Relaxed structures: Mg4CdZnO6

One point defect at a time was put into Mg4CdZnO6: Zn vacancy; Cd-on-Zn antisite. The perfect cell has 48 atoms. Its lattice was held, and the atoms relaxed.

Mg4CdZnO6 (C2/m), relaxed in r2SCAN+D4:
{"group": "C2/m", "cell": {"a": 15.854, "b": 3.029, "c": 5.267, "beta": 109.24}, "sites": [["Cd", "2d", 0, 0.5, 0.5], ["Mg", "4i", 0.1693, 0, 0.8382], ["Mg", "4i", 0.1701, 0.5, 0.3352], ["O", "4i", 0.0887, 0.5, 0.9357], ["O", "4i", 0.0948, 0, 0.4171], ["O", "4i", 0.2489, 0.5, 0.753], ["Zn", "2a", 0, 0, 0]]}

A neutral Zn vacancy in Mg4CdZnO6 (C2/m), 48-atom cell, spin-polarized, relaxed in r2SCAN:
{"group": "P-1", "cell": {"a": 8.051, "b": 8.051, "c": 8.089, "alpha": 94.06, "beta": 110.75, "gamma": 97.99}, "sites": [["Cd", "2i", 0.1211, 0.3637, 0.0004], ["Cd", "2i", 0.3644, 0.1205, 0.0001], ["Mg", "2i", 0.0366, 0.1207, 0.6653], ["Mg", "2i", 0.0823, 0.246, 0.3368], ["Mg", "2i", 0.1644, 0.4996, 0.6609], ["Mg", "2i", 0.2114, 0.6223, 0.3389], ["Mg", "2i", 0.291, 0.8718, 0.659], ["Mg", "2i", 0.3302, 0.9988, 0.3353], ["Mg", "2i", 0.4149, 0.2494, 0.6598], ["Mg", "2i", 0.4646, 0.3799, 0.3395], ["O", "2i", 0.0212, 0.5664, 0.815], ["O", "2i", 0.0633, 0.6865, 0.4983], ["O", "2i", 0.1233, 0.805, 0.1884], ["O", "2i", 0.1475, 0.9244, 0.8105], ["O", "2i", 0.1862, 0.0612, 0.4985], ["O", "2i", 0.2501, 0.1995, 0.2046], ["O", "2i", 0.2661, 0.3132, 0.8102], ["O", "2i", 0.3138, 0.4403, 0.5008], ["O", "2i", 0.3638, 0.5667, 0.1733], ["O", "2i", 0.3898, 0.6793, 0.8276], ["O", "2i", 0.4364, 0.8106, 0.501], ["O", "2i", 0.4808, 0.9329, 0.1867], ["Zn", "1e", 0.5, 0.5, 0], ["Zn", "2i", 0.244, 0.7565, 0.9997]]}

A neutral Zn vacancy in Mg4CdZnO6 (C2/m), 48-atom cell, spin-polarized, relaxed in PBEsol:
{"group": "P-1", "cell": {"a": 8.06, "b": 8.06, "c": 8.087, "alpha": 94.07, "beta": 110.78, "gamma": 98.01}, "sites": [["Cd", "2i", 0.121, 0.3635, 0.0004], ["Cd", "2i", 0.3643, 0.1203, 0.0002], ["Mg", "2i", 0.0368, 0.1207, 0.666], ["Mg", "2i", 0.0826, 0.246, 0.3364], ["Mg", "2i", 0.1643, 0.4996, 0.6611], ["Mg", "2i", 0.2113, 0.6223, 0.3383], ["Mg", "2i", 0.2913, 0.8718, 0.6595], ["Mg", "2i", 0.3301, 0.9992, 0.3348], ["Mg", "2i", 0.4149, 0.2491, 0.66], ["Mg", "2i", 0.4643, 0.3797, 0.3389], ["O", "2i", 0.0211, 0.5662, 0.8154], ["O", "2i", 0.0632, 0.6864, 0.4982], ["O", "2i", 0.1235, 0.805, 0.1878], ["O", "2i", 0.1479, 0.9237, 0.8113], ["O", "2i", 0.1861, 0.0612, 0.4987], ["O", "2i", 0.25, 0.1998, 0.2036], ["O", "2i", 0.2662, 0.3129, 0.8107], ["O", "2i", 0.3138, 0.4404, 0.501], ["O", "2i", 0.3638, 0.5673, 0.1721], ["O", "2i", 0.3897, 0.6787, 0.8289], ["O", "2i", 0.4365, 0.8107, 0.501], ["O", "2i", 0.4809, 0.9332, 0.1863], ["Zn", "1e", 0.5, 0.5, 0], ["Zn", "2i", 0.2442, 0.7563, 0.9999]]}

A neutral Zn vacancy in Mg4CdZnO6 (C2/m), 48-atom cell, spin-polarized, relaxed in r2SCAN+D4:
{"group": "P-1", "cell": {"a": 8.028, "b": 8.028, "c": 8.07, "alpha": 94.06, "beta": 110.73, "gamma": 98.0}, "sites": [["Cd", "2i", 0.1211, 0.3637, 0.0004], ["Cd", "2i", 0.3643, 0.1205, 0.0001], ["Mg", "2i", 0.0366, 0.1207, 0.6654], ["Mg", "2i", 0.0824, 0.246, 0.3371], ["Mg", "2i", 0.1644, 0.4997, 0.6607], ["Mg", "2i", 0.2114, 0.6224, 0.3389], ["Mg", "2i", 0.291, 0.8718, 0.659], ["Mg", "2i", 0.3303, 0.9988, 0.3355], ["Mg", "2i", 0.4148, 0.2495, 0.6597], ["Mg", "2i", 0.4646, 0.3798, 0.3396], ["O", "2i", 0.0212, 0.5663, 0.8147], ["O", "2i", 0.0633, 0.6865, 0.4983], ["O", "2i", 0.1231, 0.8053, 0.1884], ["O", "2i", 0.1472, 0.9246, 0.8105], ["O", "2i", 0.1863, 0.0613, 0.4987], ["O", "2i", 0.2498, 0.1991, 0.2046], ["O", "2i", 0.2663, 0.3135, 0.8101], ["O", "2i", 0.3138, 0.4402, 0.5007], ["O", "2i", 0.3636, 0.5667, 0.1736], ["O", "2i", 0.3898, 0.6796, 0.8273], ["O", "2i", 0.4365, 0.8107, 0.5009], ["O", "2i", 0.481, 0.9328, 0.1869], ["Zn", "1e", 0.5, 0.5, 0], ["Zn", "2i", 0.2438, 0.7566, 0.9997]]}

A neutral Cd-on-Zn antisite in Mg4CdZnO6 (C2/m), 48-atom cell, relaxed in r2SCAN:
{"group": "P-1", "cell": {"a": 8.051, "b": 8.051, "c": 8.089, "alpha": 94.06, "beta": 110.75, "gamma": 97.99}, "sites": [["Cd", "1a", 0, 0, 0], ["Cd", "2i", 0.1256, 0.3762, 0.9999], ["Cd", "2i", 0.3761, 0.1252, 0.9998], ["Mg", "2i", 0.0387, 0.1245, 0.6583], ["Mg", "2i", 0.0855, 0.2517, 0.3423], ["Mg", "2i", 0.1646, 0.5003, 0.6605], ["Mg", "2i", 0.2121, 0.6254, 0.3398], ["Mg", "2i", 0.2895, 0.8723, 0.6601], ["Mg", "2i", 0.3365, 0.9999, 0.3421], ["Mg", "2i", 0.4151, 0.2501, 0.6597], ["Mg", "2i", 0.4627, 0.3778, 0.3392], ["O", "2i", 0.0188, 0.5675, 0.8123], ["O", "2i", 0.063, 0.6871, 0.4977], ["O", "2i", 0.12, 0.812, 0.1862], ["O", "2i", 0.1413, 0.9266, 0.8133], ["O", "2i", 0.1866, 0.0613, 0.5009], ["O", "2i", 0.2414, 0.1924, 0.1975], ["O", "2i", 0.2666, 0.3139, 0.8103], ["O", "2i", 0.3138, 0.4403, 0.4994], ["O", "2i", 0.3665, 0.5702, 0.1772], ["O", "2i", 0.3855, 0.678, 0.8237], ["O", "2i", 0.4364, 0.8108, 0.5023], ["O", "2i", 0.4799, 0.9341, 0.1885], ["Zn", "1e", 0.5, 0.5, 0], ["Zn", "2i", 0.2527, 0.7473, 0.0003]]}

A neutral Cd-on-Zn antisite in Mg4CdZnO6 (C2/m), 48-atom cell, relaxed in PBEsol:
{"group": "P-1", "cell": {"a": 8.06, "b": 8.06, "c": 8.087, "alpha": 94.07, "beta": 110.78, "gamma": 98.01}, "sites": [["Cd", "1a", 0, 0, 0], ["Cd", "2i", 0.1257, 0.3762, 0.9999], ["Cd", "2i", 0.3761, 0.1253, 0.9998], ["Mg", "2i", 0.0389, 0.1245, 0.6592], ["Mg", "2i", 0.0854, 0.2516, 0.342], ["Mg", "2i", 0.1647, 0.5003, 0.6608], ["Mg", "2i", 0.2118, 0.6251, 0.3391], ["Mg", "2i", 0.2899, 0.8724, 0.6607], ["Mg", "2i", 0.3363, 0.9999, 0.3418], ["Mg", "2i", 0.4151, 0.25, 0.66], ["Mg", "2i", 0.4626, 0.3778, 0.3386], ["O", "2i", 0.0191, 0.5676, 0.8129], ["O", "2i", 0.063, 0.6871, 0.4976], ["O", "2i", 0.1199, 0.812, 0.1856], ["O", "2i", 0.1415, 0.9265, 0.8138], ["O", "2i", 0.1867, 0.0613, 0.5009], ["O", "2i", 0.2413, 0.1923, 0.1971], ["O", "2i", 0.2669, 0.314, 0.8108], ["O", "2i", 0.3138, 0.4401, 0.4993], ["O", "2i", 0.3663, 0.5702, 0.1767], ["O", "2i", 0.3857, 0.678, 0.8242], ["O", "2i", 0.4364, 0.8108, 0.5023], ["O", "2i", 0.4796, 0.9341, 0.1879], ["Zn", "1e", 0.5, 0.5, 0], ["Zn", "2i", 0.2526, 0.7475, 0.0003]]}

A neutral Cd-on-Zn antisite in Mg4CdZnO6 (C2/m), 48-atom cell, relaxed in r2SCAN+D4:
{"group": "P-1", "cell": {"a": 8.028, "b": 8.028, "c": 8.07, "alpha": 94.06, "beta": 110.73, "gamma": 98.0}, "sites": [["Cd", "1a", 0, 0, 0], ["Cd", "2i", 0.1256, 0.3762, 0.9999], ["Cd", "2i", 0.3761, 0.1252, 0.9998], ["Mg", "2i", 0.0387, 0.1244, 0.6583], ["Mg", "2i", 0.0855, 0.2517, 0.3425], ["Mg", "2i", 0.1646, 0.5003, 0.6603], ["Mg", "2i", 0.2121, 0.6253, 0.3399], ["Mg", "2i", 0.2895, 0.8723, 0.66], ["Mg", "2i", 0.3366, 0.9999, 0.3423], ["Mg", "2i", 0.415, 0.25, 0.6596], ["Mg", "2i", 0.4628, 0.3778, 0.3393], ["O", "2i", 0.0187, 0.5675, 0.8121], ["O", "2i", 0.063, 0.6871, 0.4977], ["O", "2i", 0.1201, 0.812, 0.1864], ["O", "2i", 0.1412, 0.9265, 0.813], ["O", "2i", 0.1866, 0.0613, 0.5009], ["O", "2i", 0.2415, 0.1924, 0.1978], ["O", "2i", 0.2666, 0.3139, 0.8101], ["O", "2i", 0.3138, 0.4402, 0.4994], ["O", "2i", 0.3665, 0.5702, 0.1775], ["O", "2i", 0.3854, 0.678, 0.8235], ["O", "2i", 0.4364, 0.8108, 0.5023], ["O", "2i", 0.48, 0.9342, 0.1887], ["Zn", "1e", 0.5, 0.5, 0], ["Zn", "2i", 0.2527, 0.7474, 0.0003]]}
